Relaxed structures: TiWCo6

In TiWCo6, one Ti atom in 4 was replaced by Zr or Hf. All runs used one cell of 32 atoms, in which the atoms and the lattice relaxed.

TiWCo6 (P4/mmm), relaxed in PBE (VASP):
{"group": "P4/mmm", "cell": {"a": 5.058, "c": 3.586}, "sites": [["Co", "2f", 0, 0.5, 0], ["Co", "4k", 0.2512, 0.2512, 0.5], ["Ti", "1a", 0, 0, 0], ["W", "1c", 0.5, 0.5, 0]]}

TiWCo6 (P4/mmm), relaxed in r2SCAN (VASP):
{"group": "P4/mmm", "cell": {"a": 5.01, "c": 3.55}, "sites": [["Co", "2f", 0, 0.5, 0], ["Co", "4k", 0.2516, 0.2516, 0.5], ["Ti", "1a", 0, 0, 0], ["W", "1c", 0.5, 0.5, 0]]}

Zr substituting for Ti in TiWCo6 (P4/mmm), 1 in 4, relaxed in PBE (VASP):
{"group": "I4/mmm", "cell": {"a": 10.166, "c": 7.207}, "sites": [["Co", "8i", 0, 0.2555, 0], ["Co", "8j", 0, 0.2509, 0.5], ["Co", "16k", 0.1253, 0.3747, 0.25], ["Co", "16m", 0.1281, 0.1281, 0.2559], ["Ti", "2b", 0, 0, 0.5], ["Ti", "4c", 0, 0.5, 0], ["W", "8h", 0.2485, 0.2485, 0], ["Zr", "2a", 0, 0, 0]]}

Zr substituting for Ti in TiWCo6 (P4/mmm), 1 in 4, relaxed in r2SCAN (VASP):
{"group": "I4/mmm", "cell": {"a": 10.072, "c": 7.133}, "sites": [["Co", "8i", 0, 0.2553, 0], ["Co", "8j", 0, 0.2509, 0.5], ["Co", "16k", 0.1255, 0.3745, 0.25], ["Co", "16m", 0.1283, 0.1283, 0.2558], ["Ti", "2b", 0, 0, 0.5], ["Ti", "4c", 0, 0.5, 0], ["W", "8h", 0.2485, 0.2485, 0], ["Zr", "2a", 0, 0, 0]]}

Hf substituting for Ti in TiWCo6 (P4/mmm), 1 in 4, relaxed in PBE (VASP):
{"group": "I4/mmm", "cell": {"a": 10.159, "c": 7.203}, "sites": [["Co", "8i", 0, 0.2548, 0], ["Co", "8j", 0, 0.2508, 0.5], ["Co", "16k", 0.1254, 0.3746, 0.25], ["Co", "16m", 0.1278, 0.1278, 0.2552], ["Hf", "2a", 0, 0, 0], ["Ti", "2b", 0, 0, 0.5], ["Ti", "4c", 0, 0.5, 0], ["W", "8h", 0.2488, 0.2488, 0]]}

Hf substituting for Ti in TiWCo6 (P4/mmm), 1 in 4, relaxed in r2SCAN (VASP):
{"group": "I4/mmm", "cell": {"a": 10.063, "c": 7.127}, "sites": [["Co", "8i", 0, 0.2546, 0], ["Co", "8j", 0, 0.2508, 0.5], ["Co", "16k", 0.1256, 0.3744, 0.25], ["Co", "16m", 0.1279, 0.1279, 0.255], ["Hf", "2a", 0, 0, 0], ["Ti", "2b", 0, 0, 0.5], ["Ti", "4c", 0, 0.5, 0], ["W", "8h", 0.2488, 0.2488, 0]]}
